Relaxed structures: TiMoAl4

Films of TiMoAl4 were cut with (001) or (110) faces. Each has the bulk's composition, and bare surfaces. Indices refer to the conventional cell of the ordered crystal (Imma). On the tetragonal axes of the simpler crystal in which Ti and Mo aren't told apart, (001) is of the type {001} and (110) is of the type {110}. The in-plane lattice was held at the bulk's, and all atoms relaxed.

TiMoAl4 (Imma), spin-polarized, relaxed in PBEsol:
{"group": "Imma", "cell": {"a": 3.781, "b": 3.989, "c": 24.165}, "sites": [["Al", "4e", 0, 0.25, 0.0358], ["Al", "4e", 0, 0.25, 0.2108], ["Al", "4e", 0, 0.25, 0.3752], ["Al", "4e", 0, 0.25, 0.8747], ["Mo", "4e", 0, 0.25, 0.5512], ["Ti", "4e", 0, 0.25, 0.7035]]}

The (001) surface of TiMoAl4 (Imma), 12.1 Å film, spin-polarized, relaxed in r2SCAN:
12
Lattice="4.0279 0 0 0 3.778 0 0 0 23.193" pbc="T T F"
Al 2.014 0.945 6.458
Ti 0 2.834 6.71
Al 0 0.945 8.551
Al 2.014 2.834 8.555
Mo 0 2.834 10.35
Al 2.014 0.945 10.732
Al 0 0.945 12.461
Mo 2.014 2.834 12.843
Al 2.014 0.945 14.643
Al 0 2.834 14.638
Ti 2.014 2.834 16.483
Al 0 0.945 16.735

The (001) surface of TiMoAl4 (Imma), 12.1 Å film, spin-polarized, relaxed in PBEsol:
12
Lattice="3.9891 0 0 0 3.7805 0 0 0 23.193" pbc="T T F"
Al 1.995 0.945 6.437
Ti 0 2.835 6.743
Al 1.995 2.835 8.542
Al 0 0.945 8.561
Mo 0 2.835 10.368
Al 1.995 0.945 10.73
Al 0 0.945 12.463
Mo 1.995 2.835 12.825
Al 1.995 0.945 14.632
Al 0 2.835 14.651
Ti 1.995 2.835 16.45
Al 0 0.945 16.756

The (110) surface of TiMoAl4 (Imma), 8.2 Å film, spin-polarized, relaxed in r2SCAN:
36
Lattice="5.5223 0 0 -2.7611 12.1107 0 0 0 19.8608" pbc="T T F"
Al 2.179 0.894 6.362
Al 2.271 5.262 6.429
Al 2.221 9.07 6.437
Ti 4.9 0.92 6.541
Al -0.6 8.998 6.456
Mo -0.413 5.212 6.817
Al 0.857 3.025 7.616
Al 3.64 3.096 7.654
Al -1.898 11.084 7.79
Al 3.527 7.046 7.9
Mo 0.758 7.199 7.942
Ti 0.843 10.997 7.886
Al 5.049 0.944 9.22
Ti 2.282 1.138 9.172
Mo 2.262 4.809 9.214
Al -0.55 5.154 9.318
Al -0.526 9.106 9.275
Al 2.248 9.1 9.256
Al 0.97 6.957 10.543
Al 0.946 3.004 10.586
Al 3.694 3.011 10.605
Mo 3.68 7.302 10.647
Al 0.893 11.167 10.641
Ti -1.862 10.972 10.688
Mo -0.338 4.912 11.919
Ti 5.099 1.114 11.974
Al 2.415 5.065 11.96
Al 2.317 1.026 12.071
Al 2.302 9.015 12.207
Al -0.438 9.085 12.244
Mo 0.833 6.899 13.043
Ti 1.042 11.191 13.319
Al 3.721 3.041 13.423
Al 1.02 3.113 13.405
Al 3.671 6.848 13.432
Al -1.759 11.217 13.499

The (110) surface of TiMoAl4 (Imma), 8.2 Å film, spin-polarized, relaxed in PBEsol:
36
Lattice="5.4959 0 0 -2.748 12.0821 0 0 0 19.8608" pbc="T T F"
Al 2.216 0.881 6.389
Al 2.29 5.266 6.404
Al -0.594 8.967 6.449
Al 2.199 9.041 6.443
Ti 4.91 0.945 6.574
Mo -0.364 5.23 6.828
Al 0.869 3.014 7.61
Al 3.634 3.089 7.644
Al -1.892 11.067 7.783
Al 3.503 7.021 7.927
Mo 0.749 7.151 7.93
Ti 0.844 10.967 7.903
Al 5.022 0.941 9.22
Ti 2.273 1.122 9.194
Mo 2.231 4.799 9.198
Al -0.564 5.13 9.326
Al -0.519 9.089 9.263
Al 2.241 9.076 9.263
Al 0.982 6.952 10.535
Al 0.937 2.993 10.598
Al 3.672 3.006 10.597
Al 0.892 11.141 10.641
Mo 3.683 7.283 10.662
Ti -1.856 10.96 10.667
Mo -0.331 4.931 11.931
Al 2.411 5.061 11.934
Ti 5.07 1.116 11.958
Al 2.31 1.015 12.077
Al 2.279 8.993 12.217
Al -0.452 9.068 12.251
Mo 0.781 6.852 13.032
Ti 1.004 11.137 13.286
Al 3.715 3.041 13.418
Al 1.011 3.115 13.412
Al 3.624 6.816 13.457
Al -1.798 11.201 13.472
